Monoclinic Eu2HoTaO6 from first principles

The starting structure is Materials Project mp-1181527.

VASP relaxed the atoms and the lattice in PBE+U, with PBE PAW potentials (O, Eu, Ho_3, Ta_pv), a 520 eV cutoff, Gaussian smearing of 0.05 eV, U = 6 eV on Eu f and 5×4×3 k-points along the computed cell's own vectors. The spins are collinear and spin–orbit coupling is left out, so no moment has an orbital part. An atom's moment is the part within a sphere round it, so the atoms' moments needn't add up to the cell's. In a test, a search of spin orders like the one below ended with antiparallel spins for three in four known antiferromagnets, and with parallel ones for seven in eight ferromagnets.

Computing times, on virtual CPUs of a shared Intel Xeon server
Method | k-points | Work | Runs | Total CPU time
PBE+U (VASP) | 5×4×3 | 1 cell of 20 atoms, relaxed | 6 | 10 h
A total includes any relaxation, mostly from another method's geometry, and further runs for band edges, spin states, other properties or references, whose cells and meshes can differ.

The 4f electrons of Ho are frozen in the core, as in Ho³⁺, so no computed moment includes theirs. By Hund's rules the free ion has 10 μB, from spin and orbit together, and a crystal's field can lower that. The PBE+U formation energy is against the pure elements, each relaxed by the same method. It includes the fitted corrections of Wang et al. (2021) that the Materials Project uses: −0.687 eV for each O. In a test on known compounds, such values lay typically 0.05 eV per atom from measured enthalpies, and over 0.18 in one case of ten. It doesn't show whether the crystal is stable against other compounds.

The crystal is monoclinic (P21/c). Its 20-atom cell in fractional coordinates:
a, b, c = 5.829, 5.919, 10.11 Å; α, β, γ = 90°, 124.98°, 90°
O 0.319 0.9757 0.7352
O 0.319 0.5243 0.2352
O 0.681 0.0243 0.2648
O 0.681 0.4757 0.7648
O 0.23 0.1999 0.4572
O 0.23 0.3001 0.9572
O 0.77 0.8001 0.5428
O 0.77 0.6999 0.0428
O 0.8498 0.2266 0.0468
O 0.8498 0.2734 0.5468
O 0.1502 0.7734 0.9532
O 0.1502 0.7266 0.4532
Eu 0.2402 0.5377 0.7503
Eu 0.2402 0.9623 0.2503
Eu 0.7598 0.4623 0.2497
Eu 0.7598 0.0377 0.7497
Ho 0.5 0.5 0.5
Ho 0.5 0 0
Ta 0 0.5 0
Ta 0 0 0.5

Spin moments in μB, without the 4f electrons of Ho, in the same order of atoms:
PBE+U: −0.02 −0.02 −0.02 −0.02 −0.02 −0.02 −0.02 −0.02 −0.02 −0.02 −0.02 −0.02 6.72 6.72 6.72 6.72 0.02 0.02 0.02 0.02

Net spin moment of the 20-atom cell, without the 4f electrons of Ho: PBE+U gives 28.00 μB
Formation energy: PBE+U gives −3.596 eV/atom
Volume: PBE+U gives 14.29 Å³ per atom

In PBE+U the state given has parallel spins, and a gap at the computed k-points. Its spins started with sizes of 7 μB on Eu. The crystal was first relaxed from a start with parallel spins, and two other patterns of signs were then tried at that geometry. The first state is the one given. The nearest other had antiparallel spins that cancel, and lay within 1 meV per atom of Eu of it, above or below. So small a difference leaves the true order open. The relaxation kept the symmetry of the atoms and their starting spins. Any distortions of under 0.02 Å were then averaged out.